Relaxed structures: Sr2HfSnO6

In Sr2HfSnO6, every Sn atom was replaced by Ti, Nb or Pb. Each began in the structure of Sr2HfSnO6, and the atoms and the lattice relaxed within its symmetry.

Sr2HfNbO6 (I4/m), relaxed in PBE (VASP):
{"group": "I4/m", "cell": {"a": 5.751, "c": 8.244}, "sites": [["Hf", "2a", 0, 0, 0], ["Nb", "2b", 0, 0, 0.5], ["O", "4e", 0, 0, 0.2526], ["O", "8h", 0.2057, 0.2884, 0.5], ["Sr", "4d", 0, 0.5, 0.25]]}

Sr2HfPbO6 (I4/m), unstable to distortion according to a learned potential, relaxed in PBE (VASP):
{"group": "I4/m", "cell": {"a": 5.856, "c": 8.487}, "sites": [["Hf", "2a", 0, 0, 0], ["O", "4e", 0, 0, 0.2436], ["O", "8h", 0.181, 0.6942, 0], ["Pb", "2b", 0, 0, 0.5], ["Sr", "4d", 0, 0.5, 0.25]]}

Sr2HfPbO6 (I4/m), held on the lattice of Sr2HfSnO6, relaxed in PBE (VASP):
{"group": "I4/m", "cell": {"a": 5.769, "c": 8.304}, "sites": [["Hf", "2a", 0, 0, 0], ["O", "4e", 0, 0, 0.2446], ["O", "8h", 0.1793, 0.6916, 0], ["Pb", "2b", 0, 0, 0.5], ["Sr", "4d", 0, 0.5, 0.25]]}
